Relaxed structures: ZrAuGa

In ZrAuGa, a fraction x of the Ga atoms was replaced by Al. Every composition used one cell of 12 atoms with 4 of these sites, and the atoms and the lattice relaxed.

ZrAuGa (F-43m), relaxed in HSE06 (our DFT code):
{"group": "F-43m", "cell": {"a": 6.259}, "sites": [["Au", "4c", 0.25, 0.25, 0.25], ["Ga", "4b", 0, 0, 0.5], ["Zr", "4a", 0, 0, 0]]}

ZrAuGa (F-43m), relaxed in PBEsol (our DFT code):
{"group": "F-43m", "cell": {"a": 6.224}, "sites": [["Au", "4c", 0.25, 0.25, 0.25], ["Ga", "4b", 0, 0, 0.5], ["Zr", "4a", 0, 0, 0]]}

ZrAuGa (F-43m), relaxed in N12 (VASP):
{"group": "F-43m", "cell": {"a": 6.226}, "sites": [["Au", "4c", 0.25, 0.25, 0.25], ["Ga", "4b", 0, 0, 0.5], ["Zr", "4a", 0, 0, 0]]}

ZrAuGa (F-43m), relaxed in r2SCAN+D3(BJ)-ATM (our DFT code):
{"group": "F-43m", "cell": {"a": 6.247}, "sites": [["Au", "4c", 0.25, 0.25, 0.25], ["Ga", "4b", 0, 0, 0.5], ["Zr", "4a", 0, 0, 0]]}

Zr4Au4AlGa3 (P-43m), relaxed in PBEsol (our DFT code):
{"group": "P-43m", "cell": {"a": 6.232}, "sites": [["Al", "1b", 0.5, 0.5, 0.5], ["Au", "4e", 0.2516, 0.2516, 0.2516], ["Ga", "3d", 0, 0, 0.5], ["Zr", "1a", 0, 0, 0], ["Zr", "3c", 0, 0.5, 0.5]]}

Zr4Au4AlGa3 (P-43m), relaxed in r2SCAN+D3(BJ)-ATM (our DFT code):
{"group": "P-43m", "cell": {"a": 6.254}, "sites": [["Al", "1b", 0.5, 0.5, 0.5], ["Au", "4e", 0.2518, 0.2518, 0.2518], ["Ga", "3d", 0, 0, 0.5], ["Zr", "1a", 0, 0, 0], ["Zr", "3c", 0, 0.5, 0.5]]}

Zr2Au2AlGa (P-4m2), relaxed in HSE06 (our DFT code):
{"group": "P-4m2", "cell": {"a": 4.433, "c": 6.269}, "sites": [["Al", "1b", 0.5, 0.5, 0], ["Au", "2g", 0, 0.5, 0.7532], ["Ga", "1d", 0, 0, 0.5], ["Zr", "1a", 0, 0, 0], ["Zr", "1c", 0.5, 0.5, 0.5]]}

Zr2Au2AlGa (P-4m2), relaxed in PBEsol (our DFT code):
{"group": "P-4m2", "cell": {"a": 4.412, "c": 6.239}, "sites": [["Al", "1b", 0.5, 0.5, 0], ["Au", "2g", 0, 0.5, 0.7531], ["Ga", "1d", 0, 0, 0.5], ["Zr", "1a", 0, 0, 0], ["Zr", "1c", 0.5, 0.5, 0.5]]}

Zr2Au2AlGa (P-4m2), relaxed in r2SCAN (our DFT code):
{"group": "P-4m2", "cell": {"a": 4.44, "c": 6.278}, "sites": [["Al", "1b", 0.5, 0.5, 0], ["Au", "2g", 0, 0.5, 0.7535], ["Ga", "1d", 0, 0, 0.5], ["Zr", "1a", 0, 0, 0], ["Zr", "1c", 0.5, 0.5, 0.5]]}

Zr2Au2AlGa (P-4m2), relaxed in N12 (VASP):
{"group": "P-4m2", "cell": {"a": 4.408, "c": 6.234}, "sites": [["Al", "1b", 0.5, 0.5, 0], ["Au", "2g", 0, 0.5, 0.7529], ["Ga", "1d", 0, 0, 0.5], ["Zr", "1a", 0, 0, 0], ["Zr", "1c", 0.5, 0.5, 0.5]]}

Zr2Au2AlGa (P-4m2), relaxed in r2SCAN+D3(BJ)-ATM (our DFT code):
{"group": "P-4m2", "cell": {"a": 4.427, "c": 6.261}, "sites": [["Al", "1b", 0.5, 0.5, 0], ["Au", "2g", 0, 0.5, 0.7535], ["Ga", "1d", 0, 0, 0.5], ["Zr", "1a", 0, 0, 0], ["Zr", "1c", 0.5, 0.5, 0.5]]}

Zr4Au4Al3Ga (P-43m), relaxed in PBEsol (our DFT code):
{"group": "P-43m", "cell": {"a": 6.246}, "sites": [["Al", "3c", 0, 0.5, 0.5], ["Au", "4e", 0.2515, 0.2515, 0.7485], ["Ga", "1a", 0, 0, 0], ["Zr", "1b", 0.5, 0.5, 0.5], ["Zr", "3d", 0, 0, 0.5]]}

Zr4Au4Al3Ga (P-43m), relaxed in r2SCAN (our DFT code):
{"group": "P-43m", "cell": {"a": 6.285}, "sites": [["Al", "3c", 0, 0.5, 0.5], ["Au", "4e", 0.2517, 0.2517, 0.7483], ["Ga", "1a", 0, 0, 0], ["Zr", "1b", 0.5, 0.5, 0.5], ["Zr", "3d", 0, 0, 0.5]]}

Zr4Au4Al3Ga (P-43m), relaxed in r2SCAN+D3(BJ)-ATM (our DFT code):
{"group": "P-43m", "cell": {"a": 6.268}, "sites": [["Al", "3c", 0, 0.5, 0.5], ["Au", "4e", 0.2517, 0.2517, 0.7483], ["Ga", "1a", 0, 0, 0], ["Zr", "1b", 0.5, 0.5, 0.5], ["Zr", "3d", 0, 0, 0.5]]}

ZrAuAl (F-43m), relaxed in HSE06 (our DFT code):
{"group": "F-43m", "cell": {"a": 6.28}, "sites": [["Al", "4b", 0, 0, 0.5], ["Au", "4c", 0.25, 0.25, 0.25], ["Zr", "4a", 0, 0, 0]]}

ZrAuAl (F-43m), relaxed in PBEsol (our DFT code):
{"group": "F-43m", "cell": {"a": 6.253}, "sites": [["Al", "4b", 0, 0, 0.5], ["Au", "4c", 0.25, 0.25, 0.25], ["Zr", "4a", 0, 0, 0]]}

ZrAuAl (F-43m), relaxed in N12 (VASP):
{"group": "F-43m", "cell": {"a": 6.241}, "sites": [["Al", "4b", 0, 0, 0.5], ["Au", "4c", 0.25, 0.25, 0.25], ["Zr", "4a", 0, 0, 0]]}

ZrAuAl (F-43m), relaxed in r2SCAN+D3(BJ)-ATM (our DFT code):
{"group": "F-43m", "cell": {"a": 6.275}, "sites": [["Al", "4b", 0, 0, 0.5], ["Au", "4c", 0.25, 0.25, 0.25], ["Zr", "4a", 0, 0, 0]]}
